Computed properties of Li9Mg2CdO3 (P-3m1)

Li9Mg2CdO3 was derived from Ca3MgO (Pm-3m) by replacing Ca by Li, then replacing 33.3% of the Mg by Co in an ordered pattern, then replacing Co by Cd.

How was it computed?
We optimised the atoms and lattice with plane-wave r2SCAN in our DFT code, keeping the symmetry. For comparison we relaxed it with PBEsol (our DFT code) and the machine-learned potential MACE-MPA-0.

Computing times, on virtual CPUs of a shared AMD EPYC server
Method | k-points | One run
r2SCAN (our DFT code) | 7×7×5 | 32 s on 1 CPU
r2SCAN (VASP) | 7×7×5 | not given
PBEsol (our DFT code) | 7×7×5 | 31 s on 1 CPU
OFR2 (VASP) | 7×7×5 | not given
r2SCAN (our DFT code, second run) | 7×7×5 | 53 s on 1 CPU
HSE06 (VASP) | 8×8×6 | not given
MACE-MPA-0 | n/a | under 1 s on 1 CPU
One run is the wall time to compute the 15-atom cell from scratch, at fixed geometry with those k-points, plus any analysis of its bands, orbitals and charges, which differs between methods. HSE06 (VASP) takes its exact exchange from every second k-point along each axis.

The density of states is a broadened average over interpolated bands, and can be 20% or more from the value at the Fermi level itself.

Where are the atoms?
The crystal is trigonal, P-3m1 (No. 164), with a = 5.770 Å, c = 7.057 Å. Its sites are O 2d (1/3, 2/3, 0.167), 1b (0, 0, 1/2); Cd 1a (0, 0, 0); Mg 2d (2/3, 1/3, 0.344); Li 3e (0, 1/2, 0), 6i (0.1640, 0.3280, 0.326).

What does the calculation predict?
Property | r2SCAN | PBEsol | MACE-MPA-0
Formation energy (eV/atom) | −0.847 | −0.850 | n/a
Volume per atom (Å³) | 13.57 | 13.34 | 13.65
Bulk modulus (GPa) | n/a | n/a | 42
Density of states within 0.4 eV of E_F (states/eV per atom) | 0.38 | 0.39 | n/a
Highest phonon at Γ (cm⁻¹) | n/a | 426 | 459

It has no band gap in r2SCAN. It has none in HSE06 either. The hybrid HSE06 in our DFT code has no result, as its electronic state failed the program's own checks.

What is known of its stability?
At 0 K, PBEsol finds no imaginary vibration at the zone centre.